HgCd3SSe3 (Cm)

This crystal was modelled from HgZn3SSe3 (Cm; itself made from ZnSe by substitution) by replacing Zn by Cd.

The geometry is from HSE06 (our DFT code, 420 eV cutoff) under symmetry constraints. Single-point runs followed with mBJ (VASP). Values from r2SCAN (our DFT code) and the machine-learned potential SevenNet-0 follow a separate relaxation.

Computing times, on virtual CPUs of a shared AMD EPYC server
Method | k-points | One run
HSE06 (our DFT code) | 4×4×2 | 82 s on 2 CPUs
r2SCAN (our DFT code) | 7×7×4 | 3.1 min on 1 CPU
mBJ (VASP) | 7×7×4 | not given
TASK (GPAW) | 7×7×4 | not given
DD-RSH-CAM (our DFT code) | 4×4×2 | 80 s on 2 CPUs
SevenNet-0 | n/a | under 1 s on 1 CPU
One run is the wall time to compute the 8-atom cell from scratch, at fixed geometry with those k-points, plus any analysis of its bands, orbitals and charges, which differs between methods. One run of DD-RSH-CAM (our DFT code) leaves out the run for its permittivity. Semilocal runs correct the energies, forces and stresses of HSE06 (our DFT code) for a coarse k-mesh, and a single run's time leaves them out.

Spin-orbit coupling is left out of the properties listed below, though the crystal holds Hg. The formation energy's elemental references include the S8 molecule. The HSE06 k-mesh is coarse, which can put its gap about 0.05 eV off.

Property | Method and value
Band gap (eV) | HSE06 gives 1.09, r2SCAN gives 0.61, mBJ gives 1.40
Formation energy (eV/atom) | HSE06 gives −0.649, r2SCAN gives −0.640, SevenNet-0 gives −0.517
Volume per atom (Å³) | HSE06 gives 28.19, r2SCAN gives 28.11, SevenNet-0 gives 29.23
Bulk modulus (GPa) | SevenNet-0 gives 45
Harmonic-mean electron mass (m_e) | r2SCAN gives 0.069
Harmonic-mean hole mass (m_e) | r2SCAN gives 0.19
Shear modulus (GPa) | SevenNet-0 gives 13

In HSE06 the gap is direct. LDA in the program VASP disagrees on the band gap, giving 0.00 eV. PBEsol in our DFT code disagrees on the band gap, giving 0.13 eV.

At 0 K, HSE06 finds no imaginary vibration at the zone centre.

The crystal is monoclinic, Cm (No. 8), with a = 14.273 Å, b = 4.306 Å, c = 7.454 Å, β = 100.0°. Its sites are S 2a (0.8116, 0, 0.935); Cd 2a (0.9932, 0, 0.997), 2a (0.5024, 0, 0.500), 2a (0.2531, 0, 0.761); Se 2a (0.5609, 0, 0.183), 2a (0.0643, 0, 0.691), 2a (0.3132, 0, 0.440); Hg 2a (0.7514, 0, 0.242). Hg has 1 S at 2.58 and 3 Se at 2.67 to 2.68 Å.